Relaxed structures: Sc4InAl

Shear strain was applied to Sc4InAl between [0001] and [1-100]. The strain is the decrease of the right angle between them, in hundredths of a radian. Only the atoms relaxed in the strained cells.

Sc4InAl (P-6m2), relaxed in BEEF-vdW (VASP):
{"group": "P-6m2", "cell": {"a": 4.98, "c": 6.225}, "sites": [["Al", "1a", 0, 0, 0], ["In", "1f", "2/3", "1/3", 0.5], ["Sc", "1b", 0, 0, 0.5], ["Sc", "1e", "2/3", "1/3", 0], ["Sc", "2h", "1/3", "2/3", 0.2434]]}

Sc4InAl (P-6m2), relaxed in r2SCAN+SOC (our DFT code):
{"group": "P-6m2", "cell": {"a": 4.961, "c": 6.237}, "sites": [["Al", "1a", 0, 0, 0], ["In", "1f", "2/3", "1/3", 0.5], ["Sc", "1b", 0, 0, 0.5], ["Sc", "1e", "2/3", "1/3", 0], ["Sc", "2h", "1/3", "2/3", 0.2435]]}

Sc4InAl (P-6m2), relaxed in HSE06 (our DFT code):
{"group": "P-6m2", "cell": {"a": 4.965, "c": 6.254}, "sites": [["Al", "1a", 0, 0, 0], ["In", "1f", "2/3", "1/3", 0.5], ["Sc", "1b", 0, 0, 0.5], ["Sc", "1e", "2/3", "1/3", 0], ["Sc", "2h", "1/3", "2/3", 0.2429]]}

Sc4InAl (P-6m2), +1.5% shear strain between [0001] and [1-100], relaxed in r2SCAN (our DFT code):
{"group": "Cm", "cell": {"a": 8.596, "b": 4.963, "c": 6.236, "beta": 90.86}, "sites": [["Al", "2a", 0.1667, 0.5, 0], ["In", "2a", 0.5, 0.5, 0.5], ["Sc", "2a", 0.1667, 0.5, 0.5], ["Sc", "2a", 0.3333, 0, 0.7565], ["Sc", "2a", 0.3333, 0, 0.2435], ["Sc", "2a", 0.5, 0.5, 0]]}

Sc4InAl (P-6m2), +1.5% shear strain between [0001] and [1-100], relaxed in PBEsol (our DFT code):
{"group": "Cm", "cell": {"a": 8.523, "b": 4.92, "c": 6.154, "beta": 90.86}, "sites": [["Al", "2a", 0.1667, 0.5, 0], ["In", "2a", 0.5, 0.5, 0.5], ["Sc", "2a", 0.1667, 0.5, 0.5], ["Sc", "2a", 0.3333, 0, 0.2443], ["Sc", "2a", 0.3334, 0, 0.7557], ["Sc", "2a", 0.5, 0.5, 0]]}

Sc4InAl (P-6m2), +1.5% shear strain between [0001] and [1-100], relaxed in BEEF-vdW (VASP):
{"group": "Cm", "cell": {"a": 8.626, "b": 4.98, "c": 6.225, "beta": 90.86}, "sites": [["Al", "2a", 0.1667, 0.5, 0], ["In", "2a", 0.5, 0.5, 0.5], ["Sc", "2a", 0.1667, 0.5, 0.5], ["Sc", "2a", 0.3333, 0, 0.2434], ["Sc", "2a", 0.3334, 0, 0.7566], ["Sc", "2a", 0.5, 0.5, 0]]}

Sc4InAl (P-6m2), +1.5% shear strain between [0001] and [1-100], relaxed in r2SCAN+SOC (our DFT code):
{"group": "Cm", "cell": {"a": 8.593, "b": 4.961, "c": 6.237, "beta": 90.86}, "sites": [["Al", "2a", 0.1667, 0.5, 0], ["In", "2a", 0.5, 0.5, 0.5], ["Sc", "2a", 0.1667, 0.5, 0.5], ["Sc", "2a", 0.3333, 0, 0.7565], ["Sc", "2a", 0.3333, 0, 0.2435], ["Sc", "2a", 0.5, 0.5, 0]]}

Sc4InAl (P-6m2), +1.5% shear strain between [0001] and [1-100], relaxed in HSE06 (our DFT code):
{"group": "Cm", "cell": {"a": 8.6, "b": 4.965, "c": 6.254, "beta": 90.86}, "sites": [["Al", "2a", 0.1667, 0.5, 0], ["In", "2a", 0.5, 0.5, 0.5], ["Sc", "2a", 0.1667, 0.5, 0.5], ["Sc", "2a", 0.3333, 0, 0.7571], ["Sc", "2a", 0.3334, 0, 0.2429], ["Sc", "2a", 0.5, 0.5, 0]]}

Sc4InAl (P-6m2), +3% shear strain between [0001] and [1-100], relaxed in r2SCAN (our DFT code):
{"group": "Cm", "cell": {"a": 8.597, "b": 4.963, "c": 6.237, "beta": 91.72}, "sites": [["Al", "2a", 0.1668, 0.5, 0], ["In", "2a", 0.4999, 0.5, 0.5], ["Sc", "2a", 0.1667, 0.5, 0.5], ["Sc", "2a", 0.3333, 0, 0.7564], ["Sc", "2a", 0.3334, 0, 0.2436], ["Sc", "2a", 0.5, 0.5, 0]]}

Sc4InAl (P-6m2), +3% shear strain between [0001] and [1-100], relaxed in PBEsol (our DFT code):
{"group": "Cm", "cell": {"a": 8.523, "b": 4.92, "c": 6.155, "beta": 91.72}, "sites": [["Al", "2a", 0.1668, 0.5, 0], ["In", "2a", 0.4999, 0.5, 0.5], ["Sc", "2a", 0.1667, 0.5, 0.5], ["Sc", "2a", 0.3333, 0, 0.2443], ["Sc", "2a", 0.3334, 0, 0.7557], ["Sc", "2a", 0.5, 0.5, 0]]}

Sc4InAl (P-6m2), +3% shear strain between [0001] and [1-100], relaxed in BEEF-vdW (VASP):
{"group": "Cm", "cell": {"a": 8.627, "b": 4.98, "c": 6.226, "beta": 91.72}, "sites": [["Al", "2a", 0.1667, 0.5, 0], ["In", "2a", 0.4999, 0.5, 0.5], ["Sc", "2a", 0.1667, 0.5, 0.5], ["Sc", "2a", 0.3332, 0, 0.2434], ["Sc", "2a", 0.3334, 0, 0.7566], ["Sc", "2a", 0.5, 0.5, 0]]}

Sc4InAl (P-6m2), +3% shear strain between [0001] and [1-100], relaxed in r2SCAN+SOC (our DFT code):
{"group": "Cm", "cell": {"a": 8.594, "b": 4.961, "c": 6.238, "beta": 91.72}, "sites": [["Al", "2a", 0.1668, 0.5, 0], ["In", "2a", 0.4999, 0.5, 0.5], ["Sc", "2a", 0.1667, 0.5, 0.5], ["Sc", "2a", 0.3333, 0, 0.7564], ["Sc", "2a", 0.3334, 0, 0.2436], ["Sc", "2a", 0.5, 0.5, 0]]}

Sc4InAl (P-6m2), +3% shear strain between [0001] and [1-100], relaxed in HSE06 (our DFT code):
{"group": "Cm", "cell": {"a": 8.6, "b": 4.965, "c": 6.255, "beta": 91.72}, "sites": [["Al", "2a", 0.1667, 0.5, 0], ["In", "2a", 0.4999, 0.5, 0.5], ["Sc", "2a", 0.1667, 0.5, 0.5], ["Sc", "2a", 0.3332, 0, 0.7571], ["Sc", "2a", 0.3334, 0, 0.2429], ["Sc", "2a", 0.4999, 0.5, 0]]}

Sc4InAl (P-6m2), +4.5% shear strain between [0001] and [1-100], relaxed in r2SCAN (our DFT code):
{"group": "Cm", "cell": {"a": 8.598, "b": 4.963, "c": 6.238, "beta": 92.58}, "sites": [["Al", "2a", 0.1669, 0.5, 0], ["In", "2a", 0.4998, 0.5, 0.5], ["Sc", "2a", 0.1667, 0.5, 0.5], ["Sc", "2a", 0.3333, 0, 0.7564], ["Sc", "2a", 0.3334, 0, 0.2436], ["Sc", "2a", 0.5, 0.5, 0]]}

Sc4InAl (P-6m2), +4.5% shear strain between [0001] and [1-100], relaxed in PBEsol (our DFT code):
{"group": "Cm", "cell": {"a": 8.525, "b": 4.92, "c": 6.156, "beta": 92.58}, "sites": [["Al", "2a", 0.1669, 0.5, 0], ["In", "2a", 0.4998, 0.5, 0.5], ["Sc", "2a", 0.1667, 0.5, 0.5], ["Sc", "2a", 0.3333, 0, 0.2443], ["Sc", "2a", 0.3334, 0, 0.7557], ["Sc", "2a", 0.5, 0.5, 0]]}

Sc4InAl (P-6m2), +4.5% shear strain between [0001] and [1-100], relaxed in BEEF-vdW (VASP):
{"group": "Cm", "cell": {"a": 8.628, "b": 4.98, "c": 6.226, "beta": 92.58}, "sites": [["Al", "2a", 0.1669, 0.5, 0], ["In", "2a", 0.4998, 0.5, 0.5], ["Sc", "2a", 0.1667, 0.5, 0.5], ["Sc", "2a", 0.3332, 0, 0.2435], ["Sc", "2a", 0.3335, 0, 0.7565], ["Sc", "2a", 0.4999, 0.5, 0]]}

Sc4InAl (P-6m2), +4.5% shear strain between [0001] and [1-100], relaxed in r2SCAN+SOC (our DFT code):
{"group": "Cm", "cell": {"a": 8.595, "b": 4.961, "c": 6.238, "beta": 92.58}, "sites": [["Al", "2a", 0.1669, 0.5, 0], ["In", "2a", 0.4998, 0.5, 0.5], ["Sc", "2a", 0.1667, 0.5, 0.5], ["Sc", "2a", 0.3333, 0, 0.7564], ["Sc", "2a", 0.3334, 0, 0.2436], ["Sc", "2a", 0.4999, 0.5, 0]]}

Sc4InAl (P-6m2), +4.5% shear strain between [0001] and [1-100], relaxed in HSE06 (our DFT code):
{"group": "Cm", "cell": {"a": 8.602, "b": 4.965, "c": 6.256, "beta": 92.58}, "sites": [["Al", "2a", 0.1668, 0.5, 0], ["In", "2a", 0.4999, 0.5, 0.5], ["Sc", "2a", 0.1668, 0.5, 0.5], ["Sc", "2a", 0.3332, 0, 0.7571], ["Sc", "2a", 0.3335, 0, 0.2429], ["Sc", "2a", 0.4998, 0.5, 0]]}
